Relaxed structures: Ta2AlC

In Ta2AlC, one Al atom in 8 was replaced by Si, Cd or Pb. All runs used one cell of 32 atoms, in which the atoms and the lattice relaxed.

Si substituting for Al in Ta2AlC (P63/mmc), 1 in 8, relaxed in r2SCAN:
{"group": "P-6m2", "cell": {"a": 6.163, "c": 13.807}, "sites": [["Al", "1f", "2/3", "1/3", 0.5], ["Al", "3j", 0.5033, 0.0065, 0], ["Al", "3k", 0.1668, 0.3336, 0.5], ["C", "2h", "1/3", "2/3", 0.2475], ["C", "6n", 0.3323, 0.1662, 0.2486], ["Si", "1a", 0, 0, 0], ["Ta", "2g", 0, 0, 0.339], ["Ta", "2i", "2/3", "1/3", 0.1597], ["Ta", "6n", 0.0007, 0.5004, 0.3385], ["Ta", "6n", 0.1657, 0.3313, 0.1568]]}

Si substituting for Al in Ta2AlC (P63/mmc), 1 in 8, relaxed in PBEsol:
{"group": "P-6m2", "cell": {"a": 6.147, "c": 13.729}, "sites": [["Al", "1f", "2/3", "1/3", 0.5], ["Al", "3j", 0.5032, 0.0064, 0], ["Al", "3k", 0.1669, 0.3337, 0.5], ["C", "2h", "1/3", "2/3", 0.2475], ["C", "6n", 0.3323, 0.1661, 0.2486], ["Si", "1a", 0, 0, 0], ["Ta", "2g", 0, 0, 0.3387], ["Ta", "2i", "2/3", "1/3", 0.16], ["Ta", "6n", 0.0007, 0.5003, 0.3381], ["Ta", "6n", 0.1657, 0.3313, 0.1573]]}

Si substituting for Al in Ta2AlC (P63/mmc), 1 in 8, relaxed in HSE06:
{"group": "P-6m2", "cell": {"a": 6.164, "c": 13.752}, "sites": [["Al", "1f", "2/3", "1/3", 0.5], ["Al", "3j", 0.5034, 0.0067, 0], ["Al", "3k", 0.1668, 0.3336, 0.5], ["C", "2h", "1/3", "2/3", 0.2475], ["C", "6n", 0.3323, 0.1662, 0.2485], ["Si", "1a", 0, 0, 0], ["Ta", "2g", 0, 0, 0.3385], ["Ta", "2i", "2/3", "1/3", 0.1602], ["Ta", "6n", 0.0007, 0.5003, 0.3379], ["Ta", "6n", 0.1657, 0.3313, 0.1574]]}

Cd substituting for Al in Ta2AlC (P63/mmc), 1 in 8, relaxed in r2SCAN:
{"group": "P-6m2", "cell": {"a": 6.162, "c": 14.039}, "sites": [["Al", "1f", "2/3", "1/3", 0.5], ["Al", "3j", 0.0047, 0.5023, 0], ["Al", "3k", 0.1665, 0.333, 0.5], ["C", "2h", "1/3", "2/3", 0.2519], ["C", "6n", 0.3338, 0.1669, 0.2515], ["Cd", "1a", 0, 0, 0], ["Ta", "2g", 0, 0, 0.3411], ["Ta", "2i", "2/3", "1/3", 0.1613], ["Ta", "6n", 0.1674, 0.3348, 0.1634], ["Ta", "6n", 0.5003, 0.0006, 0.3412]]}

Cd substituting for Al in Ta2AlC (P63/mmc), 1 in 8, relaxed in HSE06:
{"group": "P-6m2", "cell": {"a": 6.159, "c": 14.002}, "sites": [["Al", "1f", "2/3", "1/3", 0.5], ["Al", "3j", 0.0045, 0.5023, 0], ["Al", "3k", 0.1665, 0.3329, 0.5], ["C", "2h", "1/3", "2/3", 0.252], ["C", "6n", 0.3337, 0.1669, 0.2516], ["Cd", "1a", 0, 0, 0], ["Ta", "2g", 0, 0, 0.3406], ["Ta", "2i", "2/3", "1/3", 0.1618], ["Ta", "6n", 0.1675, 0.3349, 0.1639], ["Ta", "6n", 0.5003, 0.0006, 0.3409]]}

Pb substituting for Al in Ta2AlC (P63/mmc), 1 in 8, relaxed in r2SCAN:
{"group": "P-6m2", "cell": {"a": 6.188, "c": 13.995}, "sites": [["Al", "1f", "2/3", "1/3", 0.5], ["Al", "3j", 0.003, 0.5015, 0], ["Al", "3k", 0.1666, 0.3331, 0.5], ["C", "2h", "1/3", "2/3", 0.2531], ["C", "6n", 0.3334, 0.1667, 0.252], ["Pb", "1a", 0, 0, 0], ["Ta", "2g", 0, 0, 0.3414], ["Ta", "2i", "2/3", "1/3", 0.1613], ["Ta", "6n", 0.1682, 0.3365, 0.1643], ["Ta", "6n", 0.5005, 0.001, 0.3411]]}

Pb substituting for Al in Ta2AlC (P63/mmc), 1 in 8, relaxed in PBEsol:
{"group": "P-6m2", "cell": {"a": 6.172, "c": 13.91}, "sites": [["Al", "1f", "2/3", "1/3", 0.5], ["Al", "3j", 0.0021, 0.501, 0], ["Al", "3k", 0.1664, 0.3329, 0.5], ["C", "2h", "1/3", "2/3", 0.2532], ["C", "6n", 0.3335, 0.1668, 0.252], ["Pb", "1a", 0, 0, 0], ["Ta", "2g", 0, 0, 0.3409], ["Ta", "2i", "2/3", "1/3", 0.1619], ["Ta", "6n", 0.1682, 0.3364, 0.1646], ["Ta", "6n", 0.5005, 0.0009, 0.3408]]}

Pb substituting for Al in Ta2AlC (P63/mmc), 1 in 8, relaxed in r2SCAN+SOC:
{"group": "P-6m2", "cell": {"a": 6.187, "c": 13.977}, "sites": [["Al", "1f", "2/3", "1/3", 0.5], ["Al", "3j", 0.0026, 0.5013, 0], ["Al", "3k", 0.1666, 0.3332, 0.5], ["C", "2h", "1/3", "2/3", 0.2529], ["C", "6n", 0.3334, 0.1667, 0.2519], ["Pb", "1a", 0, 0, 0], ["Ta", "2g", 0, 0, 0.3412], ["Ta", "2i", "2/3", "1/3", 0.1612], ["Ta", "6n", 0.1682, 0.3363, 0.1641], ["Ta", "6n", 0.5005, 0.0009, 0.341]]}

Pb substituting for Al in Ta2AlC (P63/mmc), 1 in 8, relaxed in HSE06:
{"group": "P-6m2", "cell": {"a": 6.19, "c": 13.929}, "sites": [["Al", "1f", "2/3", "1/3", 0.5], ["Al", "3j", 0.0022, 0.5011, 0], ["Al", "3k", 0.1666, 0.3332, 0.5], ["C", "2h", "1/3", "2/3", 0.253], ["C", "6n", 0.3334, 0.1667, 0.252], ["Pb", "1a", 0, 0, 0], ["Ta", "2g", 0, 0, 0.3408], ["Ta", "2i", "2/3", "1/3", 0.1619], ["Ta", "6n", 0.1681, 0.3363, 0.1647], ["Ta", "6n", 0.5005, 0.0009, 0.3406]]}
